Computed properties of CdHgZn2Se4 (Pm)

This crystal was modelled from CdHgZn2S4 (Pm; itself made from ZnS by substitution) by replacing S by Se.

We optimised the atoms and lattice with plane-wave PBEsol in our DFT code, keeping the symmetry. We then ran the hybrid HSE06@PBE (GPAW) on the result. For comparison we relaxed it with the machine-learned potential MACE-MPA-0+D3(BJ).

Computing times, on virtual CPUs of a shared Intel Xeon (Granite Rapids) server
Method | k-points | One run
PBEsol (our DFT code) | 4×6×4 | 2.4 min on 1 CPU
revTPSS (VASP) | 4×6×4 | not given
HSE06@PBE (GPAW) | 2×4×2 | not given
MACE-MPA-0+D3(BJ) | n/a | under 1 s on 1 CPU
One run is the wall time to compute the 8-atom cell from scratch, at fixed geometry with those k-points, plus any analysis of its bands, orbitals and charges, which differs between methods.

Spin-orbit coupling is left out of the properties listed below, though the crystal holds Hg.

{"space_group": "Pm (No. 6)", "abc_angstrom": [7.159, 4.142, 7.228], "angles": [90, 109.22, 90], "sites": [["Se", "1a", 0.3831, 0, 0.1462], ["Se", "1b", 0.3709, 0.5, 0.6114], ["Se", "1a", 0.8687, 0, 0.6055], ["Se", "1b", 0.8809, 0.5, 0.1465], ["Zn", "1b", 0.0028, 0.5, 0.5026], ["Zn", "1a", 0.4993, 0, 0.5025], ["Cd", "1b", 0.498, 0.5, 0.996], ["Hg", "1a", 0.9963, 0, 0.9893]]}

Zn has 4 Se at 2.43 to 2.50 Å; Cd has 4 Se at 2.59 to 2.62 Å; Hg has 4 Se at 2.62 Å.

Property | PBEsol | HSE06@PBE | MACE-MPA-0+D3(BJ)
Band gap (eV) | 0.17 | 1.13 | n/a
Formation energy (eV/atom) | −0.500 | n/a | −0.509
Volume per atom (Å³) | 25.29 | n/a | 25.86
Bulk modulus (GPa) | 56 | n/a | 53
Shear modulus (GPa) | 20 | n/a | 16

The PBEsol gap is so narrow that the bands may be crossed or inverted.

At 0 K, PBEsol finds no imaginary vibration at the zone centre.